Relaxed structures: TaCrAlC

Hydrostatic pressure was applied to TaCrAlC. The atoms and the lattice relaxed at each pressure.

TaCrAlC (P-3m1), at 5 GPa, relaxed in r2SCAN (VASP):
{"group": "P-3m1", "cell": {"a": 2.956, "c": 13.093}, "sites": [["Al", "2d", "1/3", "2/3", 0.7718], ["C", "1a", 0, 0, 0], ["C", "1b", 0, 0, 0.5], ["Cr", "2d", "1/3", "2/3", 0.0776], ["Ta", "2d", "1/3", "2/3", 0.4007]]}

TaCrAlC (P-3m1), at 5 GPa, relaxed in PBEsol (GPAW):
{"group": "P-3m1", "cell": {"a": 2.946, "c": 13.06}, "sites": [["Al", "2d", "1/3", "2/3", 0.7716], ["C", "1a", 0, 0, 0], ["C", "1b", 0, 0, 0.5], ["Cr", "2d", "1/3", "2/3", 0.0768], ["Ta", "2d", "1/3", "2/3", 0.4011]]}

TaCrAlC (P-3m1), at 10 GPa, relaxed in r2SCAN (VASP):
{"group": "P-3m1", "cell": {"a": 2.937, "c": 12.994}, "sites": [["Al", "2d", "1/3", "2/3", 0.772], ["C", "1a", 0, 0, 0], ["C", "1b", 0, 0, 0.5], ["Cr", "2d", "1/3", "2/3", 0.0782], ["Ta", "2d", "1/3", "2/3", 0.4]]}

TaCrAlC (P-3m1), at 10 GPa, relaxed in PBEsol (GPAW):
{"group": "P-3m1", "cell": {"a": 2.926, "c": 12.965}, "sites": [["Al", "2d", "1/3", "2/3", 0.7718], ["C", "1a", 0, 0, 0], ["C", "1b", 0, 0, 0.5], ["Cr", "2d", "1/3", "2/3", 0.0774], ["Ta", "2d", "1/3", "2/3", 0.4003]]}

TaCrAlC (P-3m1), at 15 GPa, relaxed in r2SCAN (VASP):
{"group": "P-3m1", "cell": {"a": 2.918, "c": 12.908}, "sites": [["Al", "2d", "1/3", "2/3", 0.7721], ["C", "1a", 0, 0, 0], ["C", "1b", 0, 0, 0.5], ["Cr", "2d", "1/3", "2/3", 0.0787], ["Ta", "2d", "1/3", "2/3", 0.3994]]}

TaCrAlC (P-3m1), at 15 GPa, relaxed in PBEsol (GPAW):
{"group": "P-3m1", "cell": {"a": 2.906, "c": 12.88}, "sites": [["Al", "2d", "1/3", "2/3", 0.772], ["C", "1a", 0, 0, 0], ["C", "1b", 0, 0, 0.5], ["Cr", "2d", "1/3", "2/3", 0.078], ["Ta", "2d", "1/3", "2/3", 0.3996]]}

TaCrAlC (P-3m1), at 20 GPa, relaxed in r2SCAN (VASP):
{"group": "P-3m1", "cell": {"a": 2.9, "c": 12.829}, "sites": [["Al", "2d", "1/3", "2/3", 0.7723], ["C", "1a", 0, 0, 0], ["C", "1b", 0, 0, 0.5], ["Cr", "2d", "1/3", "2/3", 0.0792], ["Ta", "2d", "1/3", "2/3", 0.3988]]}

TaCrAlC (P-3m1), at 20 GPa, relaxed in PBEsol (GPAW):
{"group": "P-3m1", "cell": {"a": 2.889, "c": 12.802}, "sites": [["Al", "2d", "1/3", "2/3", 0.7721], ["C", "1a", 0, 0, 0], ["C", "1b", 0, 0, 0.5], ["Cr", "2d", "1/3", "2/3", 0.0785], ["Ta", "2d", "1/3", "2/3", 0.399]]}
